Crystal record: AlBiS (C2/m)

This crystal was modelled from InBiS (C2/m) by replacing In by Al.

r2SCAN+D3(BJ): meta-GGA DFT (VASP), gave the structure
HSE06+D3(BJ): hybrid DFT (VASP), at the r2SCAN+D3(BJ) geometry
rev-vdW-DF2: plane-wave DFT (VASP), relaxed for itself
MS1: meta-GGA DFT (VASP), at the r2SCAN+D3(BJ) geometry

Computing times, on virtual CPUs of a shared Intel Xeon server
Method | k-points | One run
r2SCAN+D3(BJ) (VASP) | 9×9×5 | not given
r2SCAN+D3(BJ) (GPAW) | 9×9×5 | 4.9 min on 8 CPUs
rev-vdW-DF2 (VASP) | 9×9×5 | not given
r2SCAN+rVV10 (VASP) | 9×9×5 | not given
MS1 (VASP) | 9×9×5 | not given
HSE06+D3(BJ) (VASP) | 5×5×3 | not given
One run is the wall time to compute the 6-atom cell from scratch, at fixed geometry with those k-points, plus any analysis of its bands, orbitals and charges, which differs between methods.

Spin-orbit coupling is left out of the properties listed below, though the crystal holds Bi. The formation energy's elemental references include the S8 molecule. MS1 is a meta-GGA “made simple”, with one fitted parameter. MS1 typically makes a semiconductor's gap 0.6 eV too narrow.

The crystal is monoclinic (C2/m). Its primitive cell in extended XYZ format, in Å:
6
Lattice="6.1523 -1.9412 0.329 6.1523 1.9412 0.329 -3.0728 0 6.6474" pbc="T T T"
S 4.319 0 0.865
S 4.913 0 6.441
Al 2.01 0 0.799
Al 7.222 0 6.506
Bi 0.499 0 3.033
Bi 8.733 0 4.272

Method | Band gap (eV) | Formation energy (eV/atom) | Volume per atom (Å³)
r2SCAN+D3(BJ) | 0.89 | −0.640 | 27.12
HSE06+D3(BJ) | 1.10 | n/a | n/a
rev-vdW-DF2 | 0.58 | −0.600 | 27.07
MS1 | 0.71 | n/a | n/a

In r2SCAN+D3(BJ) the gap is indirect; the valence edge is mainly Bi p; the conduction edge is mainly Bi p.